Crystal record: Ca2TiSnPN3 (Pm)

Ca2TiSnPN3 was derived from Ca2ZrSnN4 (P2/m) by replacing 25% of the N by P in an ordered pattern, then replacing Zr by Ti.

VASP relaxed the cell in r2SCAN, with PBE PAW potentials (N, P, Ca_sv, Ti_sv, Sn_d), a 520 eV cutoff, Gaussian smearing of 0.1 eV. That geometry also served for the hybrid HSE06 (VASP). A copy was also relaxed with PBEsol (VASP) and the machine-learned potential MACE-MPA-0.

Computing times, on virtual CPUs of a shared AMD EPYC server
Method | k-points | One run
r2SCAN (VASP) | 7×11×7 | not given
r2SCAN (GPAW) | 7×11×7 | 17 min on 8 CPUs
PBEsol (VASP) | 7×11×7 | not given
MS-PBEl (VASP) | 7×11×7 | not given
HSE06 (VASP) | 6×10×6 | not given
MACE-MPA-0 | n/a | under 1 s on 1 CPU
One run is the wall time to compute the 8-atom cell from scratch, at fixed geometry with those k-points, plus any analysis of its bands, orbitals and charges, which differs between methods. HSE06 (VASP) takes its exact exchange from every second k-point along each axis.

The formation energy's elemental references include orthorhombic P.

The crystal is monoclinic (Pm). Its primitive cell in JSON:
{"lattice_angstrom": [[6.2996, 0.0, -0.0015], [0.0, 3.3021, 0.0], [-2.2181, 0.0, 5.7492]], "species": ["P", "N", "N", "N", "Ca", "Ca", "Ti", "Sn"], "fractional": [[0.2163, 0.0, 0.7009], [0.771, 0.0, 0.2913], [0.3071, 0.5, 0.2562], [0.7429, 0.5, 0.7085], [0.0272, 0.0, 0.0499], [0.5307, 0.5, 0.0098], [0.914, 0.5, 0.5096], [0.4908, 0.0, 0.4738]]}

Method | Band gap (eV) | Formation energy (eV/atom) | Volume per atom (Å³) | Bulk modulus (GPa)
r2SCAN | 0.38 | −0.910 | 14.95 | n/a
HSE06 | 0.87 | n/a | n/a | n/a
PBEsol | 0.04 | −0.843 | 14.64 | n/a
MACE-MPA-0 | n/a | −0.776 | 14.94 | 93

In r2SCAN the gap is indirect; the valence edge is mainly P p and Ti d.

At 0 K, MACE-MPA-0 finds no imaginary vibration in a supercell of 16 atoms.